Computed properties of Ir5B4 (P63/mmc)

This crystal was built from Rh5B4 (P63/mmc) by replacing Rh by Ir.

The geometry is from PBEsol (Quantum ESPRESSO, 45 Ry cutoff) under symmetry constraints. Values from the machine-learned potential PET-OMat-S follow a separate relaxation.

Computing times, on virtual CPUs of a shared server
Method | k-points | One run
PBEsol (Quantum ESPRESSO) | 10×10×2 | 2.6 min on 8 CPUs
PET-OMat-S | n/a | under 1 s on 1 CPU
One run is the wall time to compute the 18-atom cell from scratch, at fixed geometry with those k-points, plus any analysis of its bands, orbitals and charges, which differs between methods.

The density of states is a broadened average over interpolated bands, and can be 20% or more from the value at the Fermi level itself.

Method | Formation energy (eV/atom) | Volume per atom (Å³) | Bulk modulus (GPa) | Density of states within 0.4 eV of E_F (states/eV per atom)
PBEsol | −0.195 | 10.98 | n/a | 0.39
PET-OMat-S | −0.170 | 11.31 | 294 | n/a

It has no band gap in PBEsol, and the states at the Fermi level are mainly Ir d.

At 0 K, PET-OMat-S finds no imaginary vibration in a supercell of 72 atoms.

data_Ir5B4
_symmetry_space_group_name_H-M 'P63/mmc'
_symmetry_Int_Tables_number 194
_cell_length_a 3.498
_cell_length_b 3.498
_cell_length_c 18.64
_cell_angle_alpha 90
_cell_angle_beta 90
_cell_angle_gamma 120
loop_
_atom_site_label
_atom_site_fract_x
_atom_site_fract_y
_atom_site_fract_z
B1 0.6667 0.3333 0.0795
B2 0.6667 0.3333 0.1945
Ir1 0 0 0.1491
Ir2 0.3333 0.6667 0.0478
Ir3 0.3333 0.6667 0.25